Relaxed structures from a DFT study of Bi on Cu's site in Cu2O (Pn-3m)

They can include metastable forms and reference structures, such as a clean host or a free molecule. Learned potentials proposed many of the starting structures, and made any amorphous part.

A periodic cell (BiCu35O18, charge +2), relaxed in r2SCAN:
54
Lattice="0 -4.2466 -8.4931 -8.4931 0 4.2466 -4.2466 8.4931 0" pbc="T T T"
O -3.191 1.103 -7.508
Cu -4.191 -2.115 -6.406
Cu -2.2 0.039 -6.389
Cu -4.22 2.133 -6.394
Cu -6.31 4.261 -6.366
O -5.261 -1.03 -5.403
O -1.18 -1.023 -5.307
O -5.24 3.212 -5.317
O -9.52 3.254 -5.286
Cu -4.263 0.08 -4.341
Cu -6.315 2.149 -4.277
Cu -10.594 2.176 -4.265
Bi -8.445 -4.22 -4.231
Cu -2.173 -2.124 -4.229
Cu -8.478 0.043 -4.242
Cu -2.134 2.102 -4.242
Cu -4.168 4.226 -4.223
Cu -8.424 4.261 -4.225
Cu -6.155 -1.934 -4.098
O -7.389 1.102 -3.228
O -3.261 1.112 -3.206
O -7.413 5.298 -3.122
O -7.135 -2.89 -2.894
Cu -2.306 -0.138 -2.277
Cu -4.36 6.197 -2.271
Cu -4.247 -2.1 -2.095
Cu -6.36 0.06 -2.12
Cu -8.443 2.099 -2.128
Cu -4.302 2.129 -2.106
Cu -6.355 4.215 -2.085
Cu -8.354 -1.915 -1.954
Cu -10.406 4.403 -1.93
O -5.529 7.206 -1.294
O -5.308 -1.003 -1.057
O -9.503 3.096 -1.028
O -5.333 3.145 -0.999
Cu -6.546 6.234 -0.131
Cu -8.57 0.013 -0.012
Cu -4.26 0.022 0.025
Cu -6.414 2.1 0.048
Cu -2.089 2.097 0.014
Cu -4.229 4.225 -0.026
Cu -10.561 6.394 0.011
Cu -8.482 4.148 0.073
O -7.474 1.009 1.075
O -3.146 1.036 1.066
O -11.569 5.277 1.061
O -7.5 5.296 1.113
Cu -6.371 0.005 2.135
Cu -8.486 2.111 2.134
Cu -10.54 4.212 2.135
Cu -6.387 4.253 2.107
Cu -8.521 6.395 2.157
O -9.511 3.166 3.23

A periodic cell (BiCu35O18, atomic moments summing to 1.8 μB), relaxed in r2SCAN:
54
Lattice="0 -4.2466 -8.4931 -8.4931 0 4.2466 -4.2466 8.4931 0" pbc="T T T"
O -3.17 1.04 -7.443
Cu -4.213 -2.124 -6.404
Cu -2.149 -0.01 -6.361
Cu -4.231 2.112 -6.376
Cu -6.346 4.237 -6.356
O -5.233 -1.014 -5.379
O -1.134 -1.04 -5.252
O -9.567 3.201 -5.321
O -5.29 3.168 -5.288
Cu -4.242 0.084 -4.299
Cu -10.615 2.115 -4.265
Cu -6.359 2.118 -4.25
Cu -8.477 4.22 -4.28
Bi -8.49 -4.244 -4.247
Cu -2.173 -2.167 -4.248
Cu -8.52 0.031 -4.243
Cu -2.123 2.122 -4.247
Cu -4.21 4.218 -4.247
Cu -6.152 -1.933 -4.106
O -7.413 1.052 -3.208
O -3.234 1.138 -3.194
O -7.458 5.257 -3.187
O -7.131 -2.882 -2.906
Cu -2.316 -0.145 -2.283
Cu -4.376 6.187 -2.303
Cu -6.338 0.052 -2.108
Cu -8.454 2.086 -2.129
Cu -4.281 2.162 -2.115
Cu -6.391 4.195 -2.142
Cu -8.487 6.366 -2.127
Cu -10.413 4.39 -1.968
Cu -8.35 -1.936 -1.947
O -5.595 7.131 -1.342
O -5.269 -1.016 -1.068
O -9.503 3.107 -1.05
O -5.32 3.199 -1.038
Cu -6.576 6.182 -0.145
Cu -8.523 0.032 -0.002
Cu -4.255 0.024 0.028
Cu -6.375 2.131 0.001
Cu -2.12 2.134 0.017
Cu -4.212 4.218 -0.002
Cu -10.56 6.411 -0.005
Cu -8.495 4.165 0.051
O -7.444 1.082 1.039
O -11.596 5.287 1.002
O -3.168 1.045 1.071
O -7.501 5.265 1.126
Cu -6.387 0.015 2.107
Cu -8.502 2.137 2.128
Cu -6.37 4.246 2.121
Cu -10.583 4.258 2.115
Cu -8.52 6.374 2.151
O -9.563 3.209 3.197

A periodic cell (BiCu35O18, charge -2), relaxed in r2SCAN:
54
Lattice="0 -4.2466 -8.4931 -8.4931 0 4.2466 -4.2466 8.4931 0" pbc="T T T"
O -3.167 1.032 -7.456
O -3.159 -3.009 -7.184
Cu -2.14 -0.044 -6.387
Cu -4.115 2.339 -6.444
Cu -4.391 -2.103 -6.207
Cu -6.37 4.265 -6.192
O -9.443 3.061 -5.395
O -1.095 -1.033 -5.254
O -5.521 -1.126 -5.164
O -5.382 3.02 -5.194
Cu -8.625 -0.189 -4.362
Cu -10.53 1.952 -4.367
Cu -8.472 4.165 -4.282
Cu -4.295 4.218 -4.296
Cu -2.175 -2.11 -4.231
Cu -4.347 -0.032 -4.23
Cu -6.426 1.917 -4.19
Bi -8.105 -4.02 -4.055
Cu -6.28 -1.927 -3.672
O -3.201 1.069 -3.285
O -7.482 0.752 -3.231
O -7.483 5.279 -3.193
Cu -8.964 -2.255 -2.383
Cu -4.316 6.403 -2.259
Cu -2.147 -0.032 -2.243
Cu -8.44 1.934 -2.217
Cu -4.238 2.12 -2.175
Cu -6.386 4.219 -2.166
Cu -4.112 -2.034 -2.062
O -6.978 -2.342 -2.018
Cu -6.193 0.11 -2.033
Cu -10.479 4.474 -1.871
O -9.484 3.053 -1.213
O -5.282 3.199 -1.109
O -5.37 7.409 -1.145
O -5.012 -0.856 -0.947
Cu -10.605 2.075 -0.127
Cu -6.343 2.103 -0.075
Cu -8.434 4.1 -0.115
Cu -6.366 6.271 -0.124
Cu -8.479 0.03 -0.01
Cu -2.196 2.248 0.024
Cu -4.211 4.226 -0.029
Cu -10.498 6.574 -0.009
Cu -4.068 0.173 0.181
O -11.739 5.455 0.846
O -7.381 5.177 0.943
O -7.371 1.068 1.029
Cu -10.745 4.362 1.927
Cu -6.295 -0.084 2.04
Cu -8.622 2.084 1.965
Cu -8.402 6.284 1.993
Cu -6.493 4.131 2.153
O -9.762 3.198 2.927

A periodic cell (BiCu35O18, charge -1, atomic moments summing to 0.9 μB), relaxed in r2SCAN:
54
Lattice="0 -4.2466 -8.4931 -8.4931 0 4.2466 -4.2466 8.4931 0" pbc="T T T"
O -3.174 1.034 -7.475
Cu -2.146 -0.015 -6.373
Cu -4.229 2.121 -6.405
Cu -6.351 4.281 -6.279
Cu -4.386 -2.113 -6.227
O -9.421 3.061 -5.375
O -1.097 -1.018 -5.26
O -5.365 3.049 -5.27
O -5.506 -1.128 -5.178
Cu -8.598 -0.124 -4.337
Cu -6.408 1.942 -4.252
Cu -10.516 1.978 -4.338
Cu -2.114 2.059 -4.341
Cu -8.457 4.186 -4.281
Cu -4.304 4.195 -4.283
Cu -2.175 -2.098 -4.242
Cu -4.343 -0.023 -4.244
Bi -8.138 -4.027 -4.021
Cu -6.271 -1.896 -3.686
O -3.209 1.058 -3.261
O -7.448 0.826 -3.224
O -7.476 5.302 -3.193
Cu -8.988 -2.183 -2.433
Cu -2.156 -0.03 -2.21
Cu -8.458 1.966 -2.217
Cu -4.239 2.114 -2.159
Cu -6.383 4.235 -2.171
Cu -4.311 6.386 -2.246
O -7.014 -2.412 -2.09
Cu -4.122 -2.026 -2.057
Cu -6.207 0.115 -2.026
Cu -10.442 4.471 -1.855
O -9.499 3.046 -1.175
O -5.311 3.187 -1.106
O -5.339 7.426 -1.133
O -5.067 -0.886 -0.943
Cu -8.439 4.107 -0.098
Cu -4.24 4.245 -0.053
Cu -6.358 6.286 -0.128
Cu -8.473 0.011 0.012
Cu -6.339 2.097 -0.027
Cu -2.222 2.252 -0.03
Cu -10.534 6.53 -0.016
Cu -4.105 0.166 0.153
O -7.373 5.191 0.939
O -11.742 5.41 0.872
O -7.367 1.035 1.068
O -3.169 1.246 1.253
Cu -10.701 4.341 1.933
Cu -8.558 2.104 2.007
Cu -8.395 6.278 2.006
Cu -6.282 -0.12 2.056
Cu -6.459 4.149 2.139
O -9.696 3.211 2.957

A periodic cell (BiCu35O18, charge +1, atomic moments summing to 0.9 μB), relaxed in r2SCAN:
54
Lattice="0 -4.2466 -8.4931 -8.4931 0 4.2466 -4.2466 8.4931 0" pbc="T T T"
O -3.172 1.078 -7.482
Cu -4.205 -2.138 -6.389
Cu -6.353 0 -6.37
Cu -2.175 0.021 -6.38
Cu -4.204 2.135 -6.393
Cu -6.322 4.235 -6.357
O -5.239 -1.033 -5.37
O -1.169 -1.042 -5.291
O -9.535 3.24 -5.326
O -5.223 3.208 -5.308
Cu -4.253 0.096 -4.315
Cu -10.578 2.13 -4.286
Cu -6.314 2.153 -4.278
Cu -8.443 4.243 -4.264
Cu -2.172 -2.161 -4.242
Cu -8.5 0.041 -4.241
Cu -4.153 4.241 -4.233
Cu -6.172 -1.965 -4.109
O -7.394 1.1 -3.24
O -3.242 1.152 -3.211
O -7.425 5.261 -3.149
O -7.16 -2.917 -2.915
Cu -2.317 -0.126 -2.295
Cu -4.357 6.194 -2.297
Cu -4.241 -2.121 -2.125
Cu -6.365 0.056 -2.136
Cu -8.438 2.113 -2.142
Cu -4.282 2.155 -2.1
Cu -6.357 4.198 -2.105
Cu -8.365 -1.94 -1.96
Cu -10.407 4.389 -1.963
O -5.574 7.165 -1.351
O -5.296 -1.008 -1.094
O -9.476 3.122 -1.035
O -5.328 3.159 -0.997
Cu -6.545 6.215 -0.142
Cu -8.57 0.015 -0.013
Cu -4.272 0.014 0.014
Cu -10.608 2.133 -0.006
Cu -6.407 2.104 0.041
Cu -2.136 2.117 0.031
Cu -4.212 4.212 -0.002
Cu -10.558 6.41 -0.01
Cu -8.463 4.167 0.078
O -11.549 5.292 1.046
O -7.49 1.036 1.06
O -3.177 1.013 1.079
O -7.467 5.288 1.131
Cu -6.39 0 2.099
Cu -8.502 2.115 2.142
Cu -10.54 4.233 2.137
Cu -8.501 6.392 2.151
O -9.536 3.172 3.231
Bi -8.482 -0.001 4.24

A periodic cell (BiCu35O18, atomic moments summing to 1.9 μB), relaxed in r2SCAN:
54
Lattice="0 -4.2466 -8.4931 -8.4931 0 4.2466 -4.2466 8.4931 0" pbc="T T T"
O -3.256 0.965 -7.522
Cu -2.214 -0.039 -6.399
Cu -4.291 2.033 -6.406
Cu -4.336 -2.096 -6.296
Cu -6.338 4.28 -6.305
O -5.485 -1.093 -5.276
O -1.169 -1.05 -5.291
O -5.397 3.039 -5.303
O -9.564 3.139 -5.349
Cu -8.555 0.024 -4.277
Cu -4.341 -0.019 -4.285
Cu -10.637 2.068 -4.274
Cu -2.124 2.1 -4.262
Cu -4.272 4.128 -4.327
Cu -2.218 -2.133 -4.238
Cu -6.455 2.011 -4.22
Cu -8.552 4.207 -4.245
Bi -8.324 -3.896 -4.07
Cu -6.159 -1.964 -3.802
O -3.219 1.023 -3.247
O -7.539 5.305 -3.177
O -7.496 0.976 -3.111
Cu -10.852 3.697 -2.344
O -10.979 5.658 -2.298
Cu -4.266 6.312 -2.285
Cu -2.146 -0.093 -2.248
Cu -4.291 2.09 -2.199
Cu -6.464 4.226 -2.158
Cu -8.525 2.096 -2.075
Cu -4.148 -1.995 -2.05
Cu -6.298 0.077 -2.018
Cu -8.279 -1.982 -1.816
O -5.384 3.134 -1.155
O -5.277 7.38 -1.195
O -9.548 3.192 -1.028
O -5.136 -0.888 -0.934
Cu -4.31 4.187 -0.112
Cu -6.356 6.339 -0.143
Cu -8.572 0.033 -0.004
Cu -6.421 2.114 -0.027
Cu -2.155 2.282 0.008
Cu -8.482 4.285 -0.024
Cu -10.516 6.47 0.006
Cu -4.124 0.167 0.139
O -11.695 5.306 0.853
O -7.393 5.355 1
O -7.467 1.067 1.056
O -3.099 1.237 1.206
Cu -8.567 2.193 2.03
Cu -10.669 4.305 1.989
Cu -6.372 -0.028 2.07
Cu -6.453 4.246 2.114
Cu -8.476 6.386 2.066
O -9.623 3.285 3.086

A periodic cell (BiCu35O18, charge -1, atomic moments summing to 0.9 μB), relaxed in r2SCAN:
54
Lattice="0 -4.2466 -8.4931 -8.4931 0 4.2466 -4.2466 8.4931 0" pbc="T T T"
O -2.96 1.114 -7.397
Cu -4.115 -2.016 -6.306
Cu -6.291 -0.091 -6.255
Cu -1.997 0.039 -6.273
Cu -4.096 2.151 -6.332
Cu -6.469 4.221 -6.217
O -9.548 3.282 -5.562
O -5.277 3.134 -5.26
O -5.112 -0.979 -5.19
O -1.062 -0.997 -5.077
Cu -10.53 2.159 -4.415
Cu -8.5 4.213 -4.414
Cu -8.471 -0.036 -4.263
Cu -2.152 -2.202 -4.201
Cu -4.102 0.159 -4.176
Cu -6.305 2.072 -4.196
Cu -4.2 4.207 -4.231
Cu -6.209 -1.949 -4.092
O -7.389 0.993 -3.189
O -7.51 5.183 -3.226
O -3.018 1.182 -3.107
O -7.336 -2.889 -3.018
Cu -2.292 -0.241 -2.218
Cu -8.43 2.123 -2.207
Cu -6.362 4.181 -2.188
Cu -4.311 6.15 -2.24
Cu -6.281 0.029 -2.089
Cu -4.116 2.228 -2.088
Cu -10.534 4.432 -2.092
Cu -8.512 6.297 -2.142
Cu -8.39 -1.908 -1.902
O -5.767 6.85 -1.348
O -9.537 3.176 -1.212
O -5.147 3.347 -1.071
O -5.203 -1.032 -1.047
Cu -6.672 5.957 -0.069
Cu -4.163 0.052 0
Cu -2.076 2.141 0.021
Cu -10.516 2.153 -0.046
Cu -6.122 2.186 -0.048
Cu -8.535 4.087 0.025
Cu -4.032 4.299 0.047
Cu -10.523 6.368 -0.035
Bi -4.482 8.35 0.049
Cu -8.352 0.069 0.082
O -7.159 1.131 0.986
O -11.545 5.259 1.005
O -3.171 1.109 1.118
O -7.528 5.036 1.242
Cu -8.326 2.092 2.088
Cu -10.516 4.209 2.107
Cu -8.482 6.333 2.107
Cu -7.063 -0.236 2.4
O -9.47 3.119 3.146

A periodic cell (BiCu35O18, charge -2), relaxed in r2SCAN:
54
Lattice="0 -4.2466 -8.4931 -8.4931 0 4.2466 -4.2466 8.4931 0" pbc="T T T"
O -2.948 1.068 -7.158
Cu -6.179 0.143 -6.401
Cu -4.247 -2.018 -6.297
Cu -6.404 4.384 -6.272
Cu -1.948 -0.085 -6.16
Cu -4.101 2.134 -6.149
O -5.339 -0.992 -5.229
O -5.367 3.182 -5.248
O -0.945 -1.154 -5.063
Cu -8.629 4.116 -4.452
Cu -8.482 0.056 -4.254
Cu -10.539 2.03 -4.282
Cu -2.193 -2.283 -4.219
Cu -4.316 0.095 -4.153
Cu -4.267 4.243 -4.218
Cu -6.316 -2.043 -4.085
Cu -6.411 2.148 -4.149
Cu -2.134 2.16 -4.102
O -7.686 5.129 -3.303
O -7.456 1.05 -3.097
O -3.298 1.176 -3.066
O -7.319 -3.16 -3.039
Cu -2.231 -0.17 -2.326
Cu -6.511 4.168 -2.199
Cu -8.583 6.308 -2.172
O -5.739 6.621 -2.207
Cu -6.335 0.02 -2.06
Cu -8.478 2.14 -2.014
Cu -4.276 2.324 -2.036
Cu -8.37 -2.126 -1.943
Cu -10.54 4.295 -1.928
Cu -3.758 6.512 -1.851
O -5.187 -0.986 -1.029
O -5.217 3.51 -1.015
O -9.494 3.191 -0.884
Cu -6.443 6.205 -0.565
Bi -4.564 8.188 -0.091
Cu -4.165 0.141 0.028
Cu -2.08 2.348 -0.016
Cu -6.295 2.4 -0.018
Cu -8.348 4.354 -0.001
Cu -10.514 6.401 -0.008
Cu -8.404 0.107 0.084
Cu -4.054 4.419 0.122
O -7.358 1.335 0.998
O -11.629 5.327 0.987
O -7.171 5.438 0.955
O -3.152 1.273 1.082
Cu -6.343 0.07 1.928
Cu -8.325 6.433 1.966
Cu -10.539 4.33 2.075
Cu -8.826 1.524 2.331
O -9.589 7.32 2.926
O -9.435 3.277 3.075

A periodic cell (BiCu35O18, charge -2), relaxed in r2SCAN:
54
Lattice="0 -4.2466 -8.4931 -8.4931 0 4.2466 -4.2466 8.4931 0" pbc="T T T"
O -3.221 0.964 -7.486
O -3.138 -3.009 -7.185
Cu -0.478 -2.312 -6.535
Cu -2.164 -0.04 -6.368
Cu -4.297 2.069 -6.422
Cu -4.368 -2.086 -6.222
Cu -6.369 4.234 -6.208
O -9.447 3.049 -5.32
O -5.482 -1.083 -5.191
O -1.071 -0.987 -5.244
O -5.407 2.966 -5.204
Cu -8.621 -0.163 -4.35
Cu -10.593 1.939 -4.36
Cu -2.121 2.069 -4.342
Cu -8.475 4.185 -4.25
Cu -4.337 4.211 -4.336
Cu -2.147 -2.07 -4.227
Cu -4.317 -0.01 -4.225
Cu -6.457 1.891 -4.167
Bi -8.108 -4.017 -3.985
Cu -6.253 -1.911 -3.726
O -7.507 0.753 -3.174
O -3.178 1.055 -3.232
O -7.479 5.333 -3.204
Cu -2.13 -0.03 -2.174
Cu -8.487 1.945 -2.186
Cu -4.277 2.087 -2.175
Cu -6.429 4.23 -2.183
Cu -4.328 6.395 -2.208
O -6.957 -2.292 -2.066
Cu -4.119 -2.015 -2.043
Cu -6.228 0.065 -1.983
Cu -10.44 4.541 -1.88
O -9.547 3.068 -1.209
O -5.355 3.165 -1.146
O -5.359 7.402 -1.072
O -5.027 -0.879 -0.894
Cu -6.379 2.083 -0.061
Cu -8.47 4.087 -0.108
Cu -4.277 4.181 -0.069
Cu -6.386 6.272 -0.074
Cu -8.448 0.029 0.043
Cu -2.139 2.231 0.035
Cu -10.516 6.543 0.03
Cu -4.068 0.164 0.207
O -11.799 5.44 0.847
O -7.442 5.179 0.955
O -7.354 1.059 1.102
Cu -10.778 4.368 1.932
Cu -8.606 2.081 2.04
Cu -8.432 6.287 2.039
Cu -6.272 -0.095 2.101
Cu -6.483 4.168 2.145
O -9.763 3.234 2.94

A periodic cell (BiCu35O18, atomic moments summing to 1.9 μB), relaxed in r2SCAN:
54
Lattice="0 -4.2466 -8.4931 -8.4931 0 4.2466 -4.2466 8.4931 0" pbc="T T T"
O -3.039 1.071 -7.245
Cu -6.274 0.088 -6.361
Cu -4.267 -2.056 -6.279
Cu -6.418 4.322 -6.285
Cu -2.014 -0.055 -6.227
Cu -4.162 2.154 -6.247
O -9.561 3.081 -5.424
O -5.316 3.225 -5.28
O -0.977 -1.125 -5.155
O -5.298 -0.964 -5.224
Cu -8.572 4.152 -4.342
Cu -2.158 -2.23 -4.237
Cu -8.479 0.023 -4.205
Cu -4.261 0.138 -4.179
Cu -10.539 2.062 -4.215
Cu -6.351 2.16 -4.206
Cu -4.237 4.279 -4.225
Cu -6.31 -2.02 -4.119
O -7.576 5.198 -3.262
O -7.413 1.085 -3.156
O -7.337 -3.151 -3.108
O -3.206 1.2 -3.1
Cu -2.274 -0.212 -2.391
Cu -6.46 4.179 -2.183
Cu -8.567 6.318 -2.172
Cu -6.335 0.038 -2.099
Cu -8.458 2.14 -2.072
Cu -8.367 -2.106 -1.999
Cu -4.244 2.273 -2.05
Cu -10.527 4.308 -2.023
O -5.638 6.74 -1.991
Cu -3.713 6.496 -1.821
O -5.253 -1.026 -1.06
O -9.489 3.203 -0.983
O -5.252 3.394 -1.014
Cu -6.454 6.16 -0.452
Bi -0.332 -0.149 -0.165
Cu -8.41 0.077 0.013
Cu -4.246 0.064 0.02
Cu -6.304 2.284 0.008
Cu -8.392 4.279 0.039
Cu -10.548 6.378 -0.005
Cu -10.593 2.194 0.076
Cu -2.185 2.24 0.067
Cu -4.125 4.362 0.089
O -7.35 1.187 1.039
O -11.611 5.31 1.038
O -7.263 5.384 1.006
O -3.242 1.141 1.121
Cu -8.39 6.376 2.041
Cu -6.354 0 2.064
Cu -8.474 2.165 2.143
Cu -10.559 4.278 2.119
O -9.545 3.222 3.227

A periodic cell (BiCu35O18, charge -1, atomic moments summing to 0.9 μB), relaxed in r2SCAN:
54
Lattice="0 -4.2466 -8.4931 -8.4931 0 4.2466 -4.2466 8.4931 0" pbc="T T T"
O -2.97 1.079 -7.174
Cu -6.225 0.165 -6.39
Cu -4.247 -2.007 -6.309
Cu -6.393 4.398 -6.289
Cu -1.954 -0.087 -6.195
Cu -4.112 2.118 -6.121
O -9.637 3.101 -5.508
O -5.34 -0.974 -5.252
O -5.374 3.206 -5.261
O -0.928 -1.171 -5.125
Cu -8.641 4.151 -4.412
Cu -8.457 0.039 -4.26
Cu -2.157 -2.273 -4.225
Cu -4.309 0.097 -4.164
Cu -10.553 2.073 -4.231
Cu -6.411 2.167 -4.162
Cu -4.254 4.25 -4.231
Cu -6.296 -2.048 -4.114
Cu -2.134 2.157 -4.105
O -7.641 5.154 -3.295
O -7.281 -3.201 -3.081
O -7.449 1.06 -3.115
O -3.288 1.167 -3.065
Cu -2.224 -0.192 -2.368
Cu -6.503 4.165 -2.182
Cu -8.573 6.315 -2.177
O -5.664 6.648 -2.152
Cu -6.332 0.028 -2.077
Cu -8.333 -2.145 -2.002
Cu -8.457 2.133 -2.008
Cu -4.269 2.309 -2.024
Cu -10.506 4.269 -1.948
Cu -3.742 6.473 -1.823
O -5.193 -0.985 -1.041
O -5.225 3.482 -0.999
O -9.479 3.177 -0.879
Cu -6.454 6.201 -0.546
Bi -4.58 8.218 -0.068
Cu -8.412 0.095 0.043
Cu -4.178 0.139 0.018
Cu -2.076 2.337 -0.01
Cu -6.306 2.38 0.009
Cu -8.36 4.358 0.011
Cu -10.512 6.391 -0.028
Cu -4.077 4.417 0.126
O -7.379 1.296 1.002
O -11.619 5.327 0.986
O -7.216 5.473 0.974
O -3.158 1.259 1.077
Cu -6.402 0.071 1.997
Cu -8.404 6.436 1.984
Cu -10.523 4.329 2.065
Cu -8.822 1.528 2.347
O -9.44 3.276 3.081

A periodic cell (BiCu79O40, charge +2), relaxed in r2SCAN:
120
Lattice="4.2466 8.4931 8.4931 8.4931 -4.2466 8.4931 4.2466 8.4931 -8.4931" pbc="T T T"
Cu 6.378 6.338 -4.241
Cu 4.278 8.48 -4.205
Cu 6.417 10.65 -4.2
O 5.285 5.291 -3.211
O 5.358 9.545 -3.175
Cu 6.337 4.219 -2.152
Cu 4.246 6.362 -2.145
Cu 8.458 6.363 -2.138
Cu 6.396 8.478 -2.1
Cu 8.505 10.585 -2.139
O 3.217 3.253 -1.15
O 7.429 11.648 -1.099
O 7.432 7.398 -1.035
Cu 4.271 4.286 -0.052
Bi 0.011 0.007 -0.002
Cu 8.427 4.22 -0.007
Cu 6.367 6.349 0.025
Cu 10.614 6.341 0.01
Cu 4.257 8.498 -0.023
Cu 8.489 8.479 -0.006
Cu 6.38 10.596 -0.022
Cu 8.495 12.695 -0.037
Cu 2.314 2.331 0.144
O 9.538 5.257 1.034
O 5.306 9.558 1.045
O 9.533 9.572 1.025
O 9.523 13.822 0.993
O 5.329 1.067 1.108
O 5.296 5.304 1.079
O 1.334 1.332 1.318
Cu 8.458 2.102 2.15
Cu 6.364 4.24 2.124
Cu 10.62 4.233 2.112
Cu 2.158 4.311 2.144
Cu 4.218 6.364 2.118
Cu 8.499 6.357 2.089
Cu 6.363 8.502 2.106
Cu 10.558 8.518 2.114
Cu 8.472 10.615 2.099
Cu 10.572 12.752 2.063
Cu 8.498 14.877 2.096
Cu 4.297 2.166 2.165
Cu 2.329 0.167 2.314
Cu 12.878 6.56 2.289
O 7.444 7.44 3.139
O 11.601 11.663 3.125
O 3.244 -1.113 3.24
O 3.204 3.226 3.205
O 7.429 3.196 3.194
O 11.718 3.211 3.177
O 11.574 7.455 3.202
O 7.418 11.644 3.193
Cu 8.489 -0.016 4.245
Cu 10.632 2.142 4.214
Cu 4.318 4.246 4.238
Cu 8.506 4.238 4.245
Cu 6.418 6.371 4.213
Cu 8.47 8.49 4.234
Cu 6.334 10.591 4.246
Cu 10.583 10.587 4.212
Cu 8.469 12.731 4.228
Cu 12.654 12.737 4.178
Cu 4.306 -0.039 4.289
Cu 6.388 2.113 4.256
Cu 10.562 6.363 4.264
Cu 12.658 8.5 4.254
O 13.707 13.815 5.231
O 5.364 1.035 5.337
O 9.539 1.092 5.258
O 5.399 5.296 5.288
O 9.538 5.289 5.333
O 5.269 9.519 5.301
O 9.535 9.531 5.296
O 13.772 9.52 5.285
Cu 4.101 6.196 6.207
Cu 14.645 12.568 6.177
Cu 10.611 0.04 6.305
Cu 14.826 8.431 6.332
Cu 8.494 10.625 6.328
Cu 12.676 10.568 6.333
Cu 8.489 -2.144 6.379
Cu 6.405 -0.04 6.404
Cu 8.506 2.125 6.368
Cu 6.422 4.229 6.366
Cu 10.628 4.233 6.36
Cu 8.494 6.379 6.388
Cu 12.77 6.351 6.363
Cu 6.372 8.503 6.365
Cu 10.601 8.476 6.352
O 15.654 11.427 7.187
O 7.455 3.173 7.446
O 11.699 3.183 7.414
O 11.681 7.415 7.386
O 7.453 7.477 7.444
O 11.641 11.65 7.402
O 7.467 -1.088 7.483
Cu 14.663 10.422 8.347
Cu 8.505 0.043 8.497
Cu 6.367 2.122 8.476
Cu 10.626 2.148 8.484
Cu 8.502 4.255 8.488
Cu 6.376 6.396 8.47
Cu 10.624 6.373 8.457
Cu 8.547 8.506 8.508
Cu 12.694 8.452 8.508
Cu 10.612 10.6 8.5
O 9.565 5.325 9.524
O 9.572 1.095 9.555
O 13.736 9.487 9.613
Cu 8.479 2.142 10.592
Cu 10.604 4.242 10.582
Cu 12.744 6.344 10.623
Cu 8.523 6.36 10.617
Cu 14.836 8.446 10.64
Cu 10.632 8.476 10.644
O 11.637 3.173 11.658
O 11.689 7.396 11.693
Cu 10.567 2.085 12.689
Cu 12.716 4.242 12.685
Cu 10.583 6.362 12.719

A periodic cell (BiCu79O40, atomic moments summing to 1.8 μB), relaxed in r2SCAN:
120
Lattice="4.2466 8.4931 8.4931 8.4931 -4.2466 8.4931 4.2466 8.4931 -8.4931" pbc="T T T"
Cu 6.382 6.344 -4.233
Cu 4.239 8.464 -4.226
Cu 6.414 10.665 -4.209
O 5.31 5.311 -3.166
O 5.325 9.553 -3.222
Cu 6.369 4.242 -2.113
Cu 4.243 6.368 -2.114
Cu 8.451 6.392 -2.115
Cu 6.363 8.508 -2.132
Cu 8.482 10.622 -2.13
O 3.246 3.258 -1.156
O 7.394 7.441 -1.052
O 7.437 11.692 -1.065
Bi 0.002 0.001 0
Cu 6.374 2.135 0
Cu 4.268 4.302 -0.046
Cu 8.445 4.252 0.012
Cu 6.346 6.391 0.022
Cu 10.597 6.367 -0.005
Cu 4.25 8.498 -0.003
Cu 8.476 8.491 -0.017
Cu 6.387 10.62 -0.015
Cu 8.505 12.724 0.016
Cu 2.337 2.32 0.122
O 5.306 9.576 1.036
O 9.541 9.553 1.025
O 5.313 1.084 1.076
O 5.283 5.336 1.078
O 9.52 5.301 1.067
O 9.574 13.786 1.065
O 1.392 1.348 1.338
Cu 10.602 4.237 2.135
Cu 6.361 4.281 2.12
Cu 4.222 6.39 2.135
Cu 8.458 6.379 2.103
Cu 6.363 8.524 2.099
Cu 10.563 8.479 2.098
Cu 8.503 10.609 2.104
Cu 10.617 12.71 2.119
Cu 8.493 14.834 2.144
Cu 8.462 2.126 2.153
Cu 4.308 2.189 2.161
Cu 2.166 4.298 2.151
Cu 6.374 12.721 2.177
Cu 2.36 0.157 2.313
Cu 12.884 6.525 2.286
O 3.263 -1.131 3.24
O 3.231 3.241 3.224
O 7.421 3.224 3.179
O 11.667 3.163 3.211
O 11.576 7.424 3.189
O 7.434 7.482 3.156
O 11.667 11.646 3.184
O 7.48 11.672 3.191
Cu 8.461 -0.01 4.25
Cu 6.361 2.169 4.243
Cu 8.513 4.237 4.241
Cu 6.427 6.408 4.24
Cu 12.66 8.467 4.237
Cu 6.391 10.612 4.221
Cu 8.523 12.749 4.243
Cu 12.684 12.767 4.219
Cu 4.304 -0.026 4.276
Cu 10.595 2.126 4.274
Cu 4.33 4.273 4.256
Cu 10.565 6.336 4.251
Cu 8.479 8.508 4.254
Cu 10.63 10.576 4.254
O 5.322 1.096 5.307
O 9.501 1.069 5.302
O 5.417 5.317 5.3
O 9.558 5.264 5.338
O 9.57 9.521 5.317
O 13.756 9.502 5.27
O 5.32 9.574 5.283
O 13.724 13.871 5.255
Cu 4.112 6.219 6.203
Cu 14.63 12.583 6.18
Cu 8.493 -2.095 6.348
Cu 10.608 0.023 6.317
Cu 14.823 8.444 6.341
Cu 8.523 10.619 6.338
Cu 12.68 10.556 6.336
Cu 6.372 0.035 6.375
Cu 8.485 2.136 6.391
Cu 10.626 4.218 6.393
Cu 6.426 4.265 6.398
Cu 8.536 6.367 6.392
Cu 12.772 6.352 6.354
Cu 6.386 8.504 6.361
Cu 10.632 8.458 6.369
O 15.602 11.392 7.153
O 7.416 -1.041 7.426
O 7.473 7.445 7.429
O 11.71 7.406 7.412
O 11.678 11.662 7.421
O 7.449 3.193 7.471
O 11.685 3.169 7.456
Cu 14.653 10.424 8.369
Cu 8.484 0.018 8.479
Cu 6.372 2.13 8.497
Cu 10.605 2.123 8.507
Cu 8.515 4.253 8.513
Cu 6.397 6.379 8.501
Cu 10.646 6.356 8.472
Cu 12.724 8.444 8.534
Cu 8.546 8.499 8.478
O 9.598 5.306 9.545
O 9.553 1.051 9.557
O 13.741 9.488 9.648
Cu 8.508 2.12 10.622
Cu 10.626 4.233 10.622
Cu 8.537 6.349 10.611
Cu 12.746 6.375 10.605
Cu 10.624 8.501 10.606
O 11.664 3.186 11.71
O 11.675 7.426 11.659
Cu 10.573 2.076 12.7
Cu 12.749 4.273 12.719
Cu 10.605 6.395 12.727
